Relaxed structures: CsKNa2Te2

Films of CsKNa2Te2 were cut with (10-10) or (11-20) faces. Each has the bulk's composition, and bare surfaces. Indices refer to the conventional cell of the ordered crystal (P-3m1). The in-plane lattice was held at the bulk's, and all atoms relaxed.

CsKNa2Te2 (P-3m1), relaxed in HSE06 (VASP):
{"group": "P-3m1", "cell": {"a": 5.389, "c": 9.031}, "sites": [["Cs", "1a", 0, 0, 0], ["K", "1b", 0, 0, 0.5], ["Na", "2d", "1/3", "2/3", 0.339], ["Te", "2d", "1/3", "2/3", 0.711]]}

The (10-10) surface of CsKNa2Te2 (P-3m1), 13.9 Å film, relaxed in HSE06 (VASP):
18
Lattice="5.3885 0.0003 0 -0.0006 9.0278 0 0 0 25.3484" pbc="T T F"
Na 0.002 3.755 6.464
Te 0 6.66 6.69
Cs 2.694 9.025 7.957
K 2.694 5.07 8.056
Te 0 2.713 9.332
Na -0.001 6.138 9.691
Na 2.694 3.125 10.943
Te 2.693 6.473 11.299
Cs 0 0.001 12.674
K -0.001 4.515 12.674
Te 2.694 2.556 14.049
Na 2.694 5.904 14.406
Na 0 2.891 15.658
Te -0.001 6.316 16.016
K 2.693 3.959 17.293
Cs 2.694 0.004 17.392
Te 5.388 2.37 18.658
Na 5.386 5.274 18.884

The (10-10) surface of CsKNa2Te2 (P-3m1), 13.9 Å film, relaxed in PBEsol (VASP):
18
Lattice="5.3469 0 0 -0.001 8.8136 0 0 0 25.3484" pbc="T T F"
Na 5.345 3.585 6.49
Te 5.345 6.489 6.719
Cs 2.672 8.781 8.042
K 2.672 4.904 8.086
Te 5.346 2.598 9.382
Na 5.345 5.989 9.702
Na 2.672 3.006 10.97
Te 2.672 6.334 11.291
Cs 0 0.001 12.674
K -0.001 4.407 12.674
Te 2.673 2.481 14.057
Na 2.673 5.809 14.378
Na 0 2.826 15.647
Te -0.001 6.217 15.966
Cs 2.674 0.034 17.307
K 2.674 3.91 17.263
Te 0 2.326 18.629
Na 0 5.23 18.859

The (10-10) surface of CsKNa2Te2 (P-3m1), 13.9 Å film, relaxed in r2SCAN (VASP):
18
Lattice="5.3842 0.0003 0 -0.0006 9.0136 0 0 0 25.3484" pbc="T T F"
Na 5.381 3.742 6.461
Te 5.383 6.648 6.692
Cs 2.691 0.001 7.971
K 2.69 5.057 8.066
Te 5.383 2.719 9.345
Na 0 6.125 9.694
Na 2.691 3.104 10.939
Te 2.691 6.46 11.296
Cs 0 0.001 12.674
K -0.001 4.507 12.674
Te 2.692 2.556 14.052
Na 2.692 5.911 14.41
Na 5.383 2.891 15.654
Te 0 6.297 16.003
K 2.693 3.959 17.283
Cs 2.693 0.001 17.377
Te 0 2.367 18.657
Na 0.002 5.273 18.888

The (11-20) surface of CsKNa2Te2 (P-3m1), 10.7 Å film, relaxed in HSE06 (VASP):
24
Lattice="9.3331 0.0003 0 -0.0003 9.0278 0 0 0 21.0221" pbc="T T F"
K 4.666 4.515 6.436
Te 7.608 2.661 6.532
Na 1.213 3.302 6.452
Na 8.118 5.729 6.453
Te 1.724 6.369 6.532
Cs 4.666 0.001 6.733
Cs 0 0.001 8.969
Te 3.064 2.6 9.052
Te 6.267 6.43 9.052
Na 6.217 3.039 9.197
Na 3.115 5.991 9.197
K -0.001 4.515 9.273
K 4.666 4.515 11.749
Na 1.551 3.039 11.825
Na 7.782 5.991 11.825
Te 7.732 2.6 11.97
Te 1.601 6.429 11.971
Cs 4.667 0.001 12.053
Cs 0 0.001 14.289
Te 2.942 2.66 14.49
Te 6.391 6.369 14.49
Na 5.881 3.301 14.569
K 0 4.514 14.586
Na 3.453 5.728 14.57

The (11-20) surface of CsKNa2Te2 (P-3m1), 10.7 Å film, relaxed in PBEsol (VASP):
24
Lattice="9.2609 0 0 -0.0006 8.8136 0 0 0 21.0221" pbc="T T F"
Na 1.21 3.185 6.447
Na 8.05 5.631 6.447
K 4.63 4.408 6.487
Te 7.54 2.568 6.563
Te 1.72 6.248 6.563
Cs 4.63 0.001 6.757
Cs 0 0.001 9.001
Te 3.039 2.517 9.062
Te 6.221 6.299 9.062
Na 6.163 2.932 9.222
Na 3.097 5.884 9.222
K 0 4.408 9.259
Na 1.532 2.931 11.8
K 4.63 4.407 11.764
Na 7.728 5.884 11.801
Cs 4.63 0.001 12.021
Te 7.669 2.516 11.96
Te 1.591 6.299 11.961
Cs 0 0.001 14.265
Te 2.909 2.568 14.459
K -0.001 4.407 14.535
Te 6.35 6.247 14.459
Na 5.84 3.184 14.575
Na 3.42 5.63 14.575

The (11-20) surface of CsKNa2Te2 (P-3m1), 10.7 Å film, relaxed in r2SCAN (VASP):
24
Lattice="9.3256 0.0003 0 -0.0004 9.0136 0 0 0 21.0221" pbc="T T F"
K 4.661 4.508 6.447
Te 7.608 2.655 6.546
Na 1.219 3.288 6.47
Na 8.105 5.729 6.47
Te 1.716 6.362 6.546
Cs 4.663 0.001 6.7
Cs 0 0.001 9.001
Te 3.068 2.597 9.061
Te 6.257 6.418 9.061
Na 6.213 3.025 9.206
Na 3.111 5.992 9.206
K -0.001 4.508 9.277
K 4.663 4.508 11.745
Na 1.551 3.024 11.816
Na 7.775 5.991 11.816
Cs 4.663 0.001 12.022
Te 7.731 2.597 11.961
Te 1.594 6.418 11.962
Cs 0 0.001 14.322
Te 2.946 2.654 14.476
Te 6.38 6.361 14.476
Na 5.883 3.287 14.553
K 0.001 4.508 14.575
Na 3.443 5.727 14.552
